RuIrNiCu (Pmm2)

The starting structure is that of CoPt (P4/mmm), with Pt replaced by equal parts of Ir and Cu and Co replaced by equal parts of Ru and Ni in one ordered arrangement.

Quantum ESPRESSO relaxed the cell in PBE, with GBRV 1.5 ultrasoft PBE pseudopotentials, cutoffs of 45 Ry for the orbitals and 360 Ry for the density, and Gaussian smearing of 0.1 eV. A copy was also relaxed with the machine-learned potential PET-OMat-S.

Computing times, on virtual CPUs of a shared server
Method | k-points | One run
PBE (Quantum ESPRESSO) | 14×10×7 | 82 s on 8 CPUs
PET-OMat-S | n/a | under 1 s on 1 CPU
One run is the wall time to compute the 4-atom cell from scratch, at fixed geometry with those k-points, plus any analysis of its bands, orbitals and charges, which differs between methods.

The density of states is a broadened average over interpolated bands, and can be 20% or more from the value at the Fermi level itself. The properties listed below are for a state with no moment on Ni. The Fermi velocity is from interpolated bands, which at times puts it 10 to 20% too low.

The crystal is orthorhombic (Pmm2). Its primitive cell in POSCAR format:
RuIrNiCu
1.0
2.6864 0 0
0 3.7162 0
0 0 5.1825
Ni Cu Ru Ir
1 1 1 1
Direct
0 0 0.4884
0.5 0.5 0.263
0 0 0.9911
0.5 0.5 0.7576

At 0 K, PBE in the program VASP finds no imaginary vibration at the zone centre. In PBE it is unstable against its elements.

Property | PBE | PET-OMat-S
Formation energy (eV/atom) | 0.074 | 0.077
Volume per atom (Å³) | 12.93 | 12.91
Bulk modulus (GPa) | n/a | 230
Density of states at E_F (states/eV per atom) | 1.02 | n/a
Shear modulus (GPa) | n/a | 110
Debye temperature from elasticity (K) | n/a | 407
Highest phonon at Γ (cm⁻¹) | n/a | 241
Mean Fermi velocity (10⁵ m/s) | 3.0 | n/a

It has no band gap in PBE, and the states at the Fermi level are mainly Ni d, Ru d and Ir d.